Relaxed structures: Sr2NiTaO6

In Sr2NiTaO6, the spins of the Ni atoms were started parallel, alternating in sign from one plane of Ni to the next, or absent. The atoms, the lattice and the sizes of the moments relaxed in each state.

Sr2NiTaO6 (Fm-3m), spins ferromagnetic, unstable to distortion according to a learned potential, relaxed in r2SCAN (VASP):
{"group": "Fm-3m", "cell": {"a": 7.842}, "sites": [["Ni", "4a", 0, 0, 0], ["O", "24e", 0, 0, 0.2485], ["Sr", "8c", 0.25, 0.25, 0.25], ["Ta", "4b", 0, 0, 0.5]]}

Sr2NiTaO6 (Fm-3m), spins ferromagnetic, unstable to distortion according to a learned potential, relaxed in PBEsol (VASP):
{"group": "Fm-3m", "cell": {"a": 7.798}, "sites": [["Ni", "4a", 0, 0, 0], ["O", "24e", 0, 0, 0.2475], ["Sr", "8c", 0.25, 0.25, 0.25], ["Ta", "4b", 0, 0, 0.5]]}

Sr2NiTaO6 (Fm-3m), spins ferromagnetic, unstable to distortion according to a learned potential, relaxed in MS-PBEl (VASP):
{"group": "Fm-3m", "cell": {"a": 7.899}, "sites": [["Ni", "4a", 0, 0, 0], ["O", "24e", 0, 0, 0.2494], ["Sr", "8c", 0.25, 0.25, 0.25], ["Ta", "4b", 0, 0, 0.5]]}

Sr2NiTaO6 (Fm-3m), spins ferromagnetic, unstable to distortion according to a learned potential, relaxed in optB88-vdW (SIESTA):
{"group": "Fm-3m", "cell": {"a": 7.874}, "sites": [["Ni", "4a", 0, 0, 0], ["O", "24e", 0, 0, 0.2486], ["Sr", "8c", 0.25, 0.25, 0.25], ["Ta", "4b", 0, 0, 0.5]]}

Sr2NiTaO6 (started in Fm-3m), spins alternating (001) planes, relaxed in r2SCAN (VASP):
{"group": "I4/mmm", "cell": {"a": 5.553, "c": 7.818}, "sites": [["Ni", "2a", 0, 0, 0], ["O", "4e", 0, 0, 0.2477], ["O", "8h", 0.2489, 0.2489, 0], ["Sr", "4d", 0, 0.5, 0.25], ["Ta", "2b", 0, 0, 0.5]]}

Sr2NiTaO6 (started in Fm-3m), spins alternating (001) planes, relaxed in PBEsol (VASP):
{"group": "I4/mmm", "cell": {"a": 5.519, "c": 7.782}, "sites": [["Ni", "2a", 0, 0, 0], ["O", "4e", 0, 0, 0.247], ["O", "8h", 0.2477, 0.2477, 0], ["Sr", "4d", 0, 0.5, 0.25], ["Ta", "2b", 0, 0, 0.5]]}

Sr2NiTaO6 (started in Fm-3m), spins alternating (111) planes, relaxed in r2SCAN (VASP):
{"group": "R-3m", "cell": {"a": 5.545, "c": 13.577}, "sites": [["Ni", "3a", 0, 0, 0], ["O", "18h", 0.0022, 0.5011, 0.7495], ["Sr", "6c", 0, 0, 0.25], ["Ta", "3b", 0, 0, 0.5]]}

Sr2NiTaO6 (Fm-3m), spins alternating (111) planes, relaxed in PBEsol (VASP):
{"group": "Fm-3m", "cell": {"a": 7.795}, "sites": [["Ni", "4a", 0, 0, 0], ["O", "24e", 0, 0, 0.2474], ["Sr", "8c", 0.25, 0.25, 0.25], ["Ta", "4b", 0, 0, 0.5]]}

Sr2NiTaO6 (Fm-3m), no spin, relaxed in r2SCAN (VASP):
{"group": "Fm-3m", "cell": {"a": 7.828}, "sites": [["Ni", "4a", 0, 0, 0], ["O", "24e", 0, 0, 0.248], ["Sr", "8c", 0.25, 0.25, 0.25], ["Ta", "4b", 0, 0, 0.5]]}

Sr2NiTaO6 (Fm-3m), no spin, relaxed in PBEsol (VASP):
{"group": "Fm-3m", "cell": {"a": 7.793}, "sites": [["Ni", "4a", 0, 0, 0], ["O", "24e", 0, 0, 0.2473], ["Sr", "8c", 0.25, 0.25, 0.25], ["Ta", "4b", 0, 0, 0.5]]}

Sr2NiTaO6 (Fm-3m), no spin, relaxed in MS-PBEl (VASP):
{"group": "Fm-3m", "cell": {"a": 7.886}, "sites": [["Ni", "4a", 0, 0, 0], ["O", "24e", 0, 0, 0.2488], ["Sr", "8c", 0.25, 0.25, 0.25], ["Ta", "4b", 0, 0, 0.5]]}

Sr2NiTaO6 (Fm-3m), no spin, relaxed in optB88-vdW (SIESTA):
{"group": "Fm-3m", "cell": {"a": 7.869}, "sites": [["Ni", "4a", 0, 0, 0], ["O", "24e", 0, 0, 0.2484], ["Sr", "8c", 0.25, 0.25, 0.25], ["Ta", "4b", 0, 0, 0.5]]}
